Relaxed structures: AuInBi

One point defect at a time was put into AuInBi: Bi-on-In antisite (site 3 of 3); Au-on-Bi antisite (next to 4 Au, 3 Bi and 3 In); Au interstitial. The perfect cell has 36 atoms. Its lattice was held, and the atoms relaxed.

AuInBi (P3m1), relaxed in r2SCAN:
{"group": "P3m1", "cell": {"a": 4.702, "c": 12.409}, "sites": [["Au", "1a", 0, 0, 0.3055], ["Au", "1b", "1/3", "2/3", 0.6819], ["Au", "1c", "2/3", "1/3", 0.0107], ["Bi", "1a", 0, 0, 0.5774], ["Bi", "1b", "1/3", "2/3", 0.4058], ["Bi", "1c", "2/3", "1/3", 0.7691], ["In", "1a", 0, 0, 0.0805], ["In", "1b", "1/3", "2/3", 0.9321], ["In", "1c", "2/3", "1/3", 0.237]]}

A neutral Bi-on-In antisite (site 3 of 3) in AuInBi (P3m1), 36-atom cell, relaxed in r2SCAN:
{"group": "P3m1", "cell": {"a": 9.403, "c": 12.409}, "sites": [["Au", "1a", 0, 0, 0.9967], ["Au", "1b", "1/3", "2/3", 0.3396], ["Au", "1c", "2/3", "1/3", 0.6961], ["Au", "3d", 0.1718, 0.3436, 0.6926], ["Au", "3d", 0.3359, 0.168, 0.311], ["Au", "3d", 0.5004, 0.0007, 0.99], ["Bi", "1a", 0, 0, 0.2318], ["Bi", "1a", 0, 0, 0.7611], ["Bi", "1b", "1/3", "2/3", 0.5931], ["Bi", "1c", "2/3", "1/3", 0.4184], ["Bi", "3d", 0.0103, 0.5051, 0.2323], ["Bi", "3d", 0.1628, 0.3256, 0.4238], ["Bi", "3d", 0.3401, 0.1701, 0.5879], ["In", "1b", "1/3", "2/3", 0.0656], ["In", "1c", "2/3", "1/3", 0.9217], ["In", "3d", 0.1672, 0.3344, 0.9217], ["In", "3d", 0.3363, 0.1682, 0.0687], ["In", "3d", 0.5014, 0.0027, 0.7641]]}

A neutral Au-on-Bi antisite (next to 4 Au, 3 Bi and 3 In) in AuInBi (P3m1), 36-atom cell, relaxed in r2SCAN:
{"group": "P3m1", "cell": {"a": 9.403, "c": 12.409}, "sites": [["Au", "1a", 0, 0, 0.9963], ["Au", "1b", "1/3", "2/3", 0.3047], ["Au", "1b", "1/3", "2/3", 0.6677], ["Au", "1c", "2/3", "1/3", 0.6863], ["Au", "3d", 0.1613, 0.3225, 0.6879], ["Au", "3d", 0.3276, 0.1638, 0.3287], ["Au", "3d", 0.5, 0, 0.983], ["Bi", "1a", 0, 0, 0.2389], ["Bi", "1c", "2/3", "1/3", 0.4222], ["Bi", "3d", 0.1771, 0.3541, 0.4261], ["Bi", "3d", 0.333, 0.1665, 0.5885], ["Bi", "3d", 0.5036, 0.0072, 0.2283], ["In", "1a", 0, 0, 0.767], ["In", "1b", "1/3", "2/3", 0.0641], ["In", "1c", "2/3", "1/3", 0.9104], ["In", "3d", 0.0068, 0.5034, 0.755], ["In", "3d", 0.165, 0.3299, 0.9158], ["In", "3d", 0.3345, 0.1673, 0.0675]]}

A neutral Au interstitial in AuInBi (P3m1), 36-atom cell, relaxed in r2SCAN:
{"group": "P3m1", "cell": {"a": 9.403, "c": 12.409}, "sites": [["Au", "1a", 0, 0, 0.3456], ["Au", "1b", "1/3", "2/3", 0.7208], ["Au", "1c", "2/3", "1/3", 0.5525], ["Au", "1c", "2/3", "1/3", 0.9933], ["Au", "3d", 0.0054, 0.5027, 0.3003], ["Au", "3d", 0.1647, 0.3293, 0.9887], ["Au", "3d", 0.3347, 0.1674, 0.691], ["Bi", "1a", 0, 0, 0.5901], ["Bi", "1b", "1/3", "2/3", 0.402], ["Bi", "1c", "2/3", "1/3", 0.2273], ["Bi", "3d", 0.0299, 0.515, 0.5902], ["Bi", "3d", 0.1568, 0.3136, 0.2305], ["Bi", "3d", 0.3526, 0.1763, 0.4223], ["In", "1a", 0, 0, 0.0597], ["In", "1b", "1/3", "2/3", 0.9382], ["In", "1c", "2/3", "1/3", 0.7734], ["In", "3d", 0.0007, 0.5004, 0.0652], ["In", "3d", 0.1642, 0.3285, 0.7632], ["In", "3d", 0.3347, 0.1674, 0.9169]]}
